Relaxed structures: Hf5Te4

In Hf5Te4, one Hf atom in 15 (13-fold site) was replaced by Sr, Ag or In. All runs used one cell of 27 atoms, in which the atoms and the lattice relaxed.

Sr substituting for Hf (13-fold site) in Hf5Te4 (I4/m), 1 in 15, relaxed in r2SCAN:
27
Lattice="5.531 5.3915 5.7968 -5.4557 5.3173 5.7968 -5.531 -5.3915 5.7968" pbc="T T T"
Hf 0.02 0.036 0.128
Te -3.091 -0.574 3.865
Hf -0.045 -0.027 3.865
Te -0.568 3.081 3.865
Hf -2.032 1.448 5.78
Hf 1.299 2.015 5.831
Te -4.792 2.348 5.868
Te 2.472 4.839 5.916
Te -3.059 -0.552 7.61
Hf 0.02 0.036 7.601
Hf -4.232 -3.376 7.695
Hf 3.499 6.84 7.746
Te -0.572 3.063 7.753
Hf -6.851 3.257 7.843
Hf -3.347 3.86 7.768
Hf -8.878 -1.442 9.661
Hf -2.038 1.403 9.661
Hf 1.397 2.007 9.661
Te -4.851 2.22 9.661
Te -2.541 5.8 9.661
Sr -1.392 8.547 9.661
Hf -6.851 3.257 11.479
Te -7.927 0.529 11.62
Te -0.572 3.063 11.57
Hf -3.347 3.86 11.555
Te -4.792 2.348 13.454
Te -2.396 5.921 13.499

Sr substituting for Hf (13-fold site) in Hf5Te4 (I4/m), 1 in 15, relaxed in PBEsol:
27
Lattice="5.4256 5.3569 5.6844 -5.3678 5.2996 5.6844 -5.4256 -5.3569 5.6844" pbc="T T T"
Hf 0.018 0.031 0.096
Te -3.07 -0.551 3.79
Hf -0.026 -0.023 3.79
Te -0.532 3.079 3.79
Hf -1.996 1.432 5.664
Hf 1.332 2.008 5.727
Te -4.74 2.308 5.741
Te 2.352 4.843 5.796
Hf -4.094 -3.349 7.537
Te -3.074 -0.514 7.468
Hf 0.018 0.031 7.483
Te -0.553 3.065 7.602
Hf -3.309 3.857 7.605
Hf 3.43 6.789 7.599
Hf -6.774 3.251 7.663
Hf -8.721 -1.429 9.474
Hf -2.018 1.397 9.474
Hf 1.407 2.005 9.474
Te -4.799 2.207 9.474
Te -2.427 5.763 9.474
Sr -1.42 8.541 9.474
Te -0.553 3.065 11.346
Hf -6.774 3.251 11.284
Hf -3.309 3.857 11.342
Te -7.733 0.507 11.39
Te -4.74 2.308 13.207
Te -2.307 5.864 13.242

Sr substituting for Hf (13-fold site) in Hf5Te4 (I4/m), 1 in 15, relaxed in HSE06:
27
Lattice="5.5702 5.4224 5.6814 -5.5012 5.3546 5.6814 -5.5702 -5.4224 5.6814" pbc="T T T"
Hf 0.015 0.031 0.241
Te -3.151 -0.564 3.788
Hf -0.027 -0.02 3.788
Te -0.559 3.131 3.788
Hf -2.099 1.48 5.628
Hf 1.348 2.081 5.711
Te -4.859 2.383 5.771
Te 2.504 4.89 5.814
Hf 0.015 0.031 7.334
Te -3.066 -0.533 7.442
Hf -4.222 -3.342 7.545
Te -0.567 3.065 7.585
Hf -3.341 3.861 7.647
Hf 3.471 6.902 7.628
Hf -6.934 3.234 7.748
Hf -8.943 -1.473 9.469
Hf -2.062 1.415 9.469
Hf 1.415 2.015 9.469
Te -4.881 2.188 9.469
Te -2.535 5.87 9.469
Sr -1.401 8.635 9.469
Hf -6.934 3.234 11.19
Hf -3.341 3.861 11.291
Te -8.002 0.504 11.404
Te -0.567 3.065 11.353
Te -4.859 2.383 13.167
Te -2.432 5.926 13.216

Ag substituting for Hf (13-fold site) in Hf5Te4 (I4/m), 1 in 15, relaxed in r2SCAN:
27
Lattice="5.3594 5.3108 5.8096 -5.364 5.3153 5.8096 -5.3594 -5.3108 5.8096" pbc="T T T"
Te -3.074 -0.531 3.873
Hf -0.019 -0.007 3.873
Te -0.604 3.024 3.873
Hf -2.035 1.412 5.824
Hf 1.325 2.009 5.829
Te -4.778 2.316 5.908
Te 2.348 4.717 5.876
Hf -5.362 5.302 5.912
Hf -4.034 -3.302 7.727
Te -3.011 -0.594 7.68
Hf 3.324 6.723 7.731
Te -0.565 3.008 7.772
Hf -3.295 3.905 7.802
Hf -6.765 3.282 7.879
Hf -8.764 -1.411 9.683
Hf -1.989 1.333 9.683
Hf 1.39 1.965 9.683
Te -4.755 2.237 9.683
Te -2.367 5.939 9.683
Hf -6.765 3.282 11.486
Te -7.716 0.544 11.628
Te -0.565 3.008 11.593
Hf -3.295 3.905 11.563
Te -4.778 2.316 13.458
Hf -5.362 5.302 13.453
Te -2.357 5.854 13.546
Ag -6.588 3.563 15.492

Ag substituting for Hf (13-fold site) in Hf5Te4 (I4/m), 1 in 15, relaxed in PBEsol:
27
Lattice="5.2533 5.2705 5.6926 -5.2844 5.3018 5.6926 -5.2533 -5.2705 5.6926" pbc="T T T"
Te -3.057 -0.518 3.795
Hf -0.001 -0.002 3.795
Te -0.559 3.04 3.795
Hf -2.006 1.414 5.685
Hf 1.378 2.005 5.675
Te -4.746 2.292 5.757
Te 2.232 4.745 5.761
Hf -5.286 5.288 5.773
Te -3.022 -0.526 7.522
Hf -3.876 -3.266 7.608
Te -0.528 3.009 7.594
Hf -3.252 3.879 7.623
Hf 3.247 6.684 7.598
Hf -6.677 3.291 7.698
Hf -8.6 -1.393 9.488
Hf -1.963 1.361 9.488
Hf 1.381 1.949 9.488
Te -4.707 2.221 9.488
Te -2.254 5.849 9.488
Ag -1.375 8.787 9.488
Hf -6.677 3.291 11.277
Te -7.536 0.542 11.393
Te -0.528 3.009 11.382
Hf -3.252 3.879 11.353
Te -4.746 2.292 13.219
Hf -5.286 5.288 13.203
Te -2.283 5.813 13.275

Ag substituting for Hf (13-fold site) in Hf5Te4 (I4/m), 1 in 15, relaxed in HSE06:
27
Lattice="5.3337 5.324 5.7543 -5.3499 5.3402 5.7543 -5.3337 -5.324 5.7543" pbc="T T T"
Te -3.069 -0.527 3.836
Hf -0.014 -0.005 3.836
Te -0.577 3.037 3.836
Hf -2.046 1.434 5.753
Hf 1.371 2.033 5.752
Te -4.785 2.342 5.839
Te 2.312 4.771 5.824
Hf -5.35 5.328 5.859
Te -3.022 -0.553 7.603
Hf -3.962 -3.291 7.675
Te -0.542 3.006 7.685
Hf -3.269 3.908 7.719
Hf 3.288 6.758 7.674
Hf -6.769 3.293 7.792
Hf -8.706 -1.416 9.59
Hf -1.996 1.367 9.59
Hf 1.404 1.975 9.59
Te -4.76 2.261 9.59
Te -2.338 5.921 9.59
Ag -1.338 8.84 9.59
Hf -6.769 3.293 11.389
Te -7.674 0.541 11.521
Te -0.542 3.006 11.496
Hf -3.269 3.908 11.462
Te -4.785 2.342 13.341
Hf -5.35 5.328 13.322
Te -2.341 5.865 13.414

In substituting for Hf (13-fold site) in Hf5Te4 (I4/m), 1 in 15, relaxed in r2SCAN:
27
Lattice="5.2108 5.4084 5.7569 -5.3152 5.5122 5.7569 -5.2108 -5.4084 5.7569" pbc="T T T"
Te -3.002 -0.563 3.838
Te -0.561 3.103 3.838
Hf 1.467 2.071 5.636
Hf -2.002 1.449 5.708
Te -4.72 2.44 5.781
Te 2.085 4.997 5.89
Te -3.126 -0.411 7.543
Te -0.538 3.003 7.649
Hf -3.26 4.036 7.621
Hf -6.709 3.477 7.692
Hf 3.209 6.858 7.724
Hf -3.744 -3.337 7.797
Hf -8.513 -1.354 9.595
Hf -2.015 1.41 9.595
Hf 1.387 2.009 9.595
Te -4.72 2.473 9.595
Hf -5.284 5.513 9.595
Te -2.259 5.816 9.595
In -1.665 9.036 9.595
Te -7.534 0.663 11.524
Te -0.538 3.003 11.541
Hf -6.709 3.477 11.497
Hf -0.128 10.892 11.523
Hf -3.26 4.036 11.569
Te -4.72 2.44 13.409
Hf -5.338 5.483 13.423
Te -2.323 6.071 13.423

In substituting for Hf (13-fold site) in Hf5Te4 (I4/m), 1 in 15, relaxed in PBEsol:
27
Lattice="5.1662 5.3311 5.6641 -5.2715 5.4351 5.6641 -5.1662 -5.3311 5.6641" pbc="T T T"
Te -3.004 -0.535 3.776
Te -0.534 3.096 3.776
Hf -1.98 1.445 5.619
Hf 1.455 2.041 5.565
Te -4.706 2.358 5.686
Te 2.042 4.933 5.795
Te -3.124 -0.398 7.421
Te -0.517 3.012 7.528
Hf -3.241 3.959 7.504
Hf -6.653 3.426 7.58
Hf 3.186 6.776 7.597
Hf -3.711 -3.29 7.651
Hf -8.449 -1.354 9.44
Hf -1.996 1.414 9.44
Hf 1.376 1.982 9.44
Te -4.7 2.386 9.44
Hf -5.237 5.433 9.44
Te -2.214 5.751 9.44
In -1.646 8.914 9.44
Te -7.442 0.632 11.334
Hf -6.653 3.426 11.3
Hf -0.126 10.743 11.347
Te -0.517 3.012 11.352
Hf -3.241 3.959 11.377
Te -4.706 2.358 13.195
Hf -5.292 5.412 13.198
Te -2.276 5.963 13.21

In substituting for Hf (13-fold site) in Hf5Te4 (I4/m), 1 in 15, relaxed in HSE06:
27
Lattice="5.2154 5.3971 5.7123 -5.3304 5.5108 5.7123 -5.2154 -5.3971 5.7123" pbc="T T T"
Te -3.001 -0.553 3.808
Te -0.553 3.098 3.808
Hf 1.474 2.075 5.598
Hf -2.023 1.466 5.669
Te -4.744 2.437 5.735
Te 2.081 4.994 5.845
Te -3.135 -0.403 7.483
Te -0.529 3.008 7.593
Hf -6.734 3.472 7.625
Hf -3.253 4.015 7.559
Hf -3.741 -3.322 7.731
Hf 3.192 6.863 7.66
Hf -8.506 -1.361 9.521
Hf -2.038 1.429 9.521
Hf 1.4 2.014 9.521
Te -4.745 2.469 9.521
Hf -5.301 5.506 9.521
Te -2.277 5.812 9.521
In -1.681 9.026 9.521
Te -7.546 0.66 11.434
Te -0.529 3.008 11.448
Hf -6.734 3.472 11.416
Hf -0.137 10.881 11.427
Hf -3.253 4.015 11.482
Te -4.744 2.437 13.306
Hf -5.353 5.484 13.326
Te -2.331 6.057 13.319
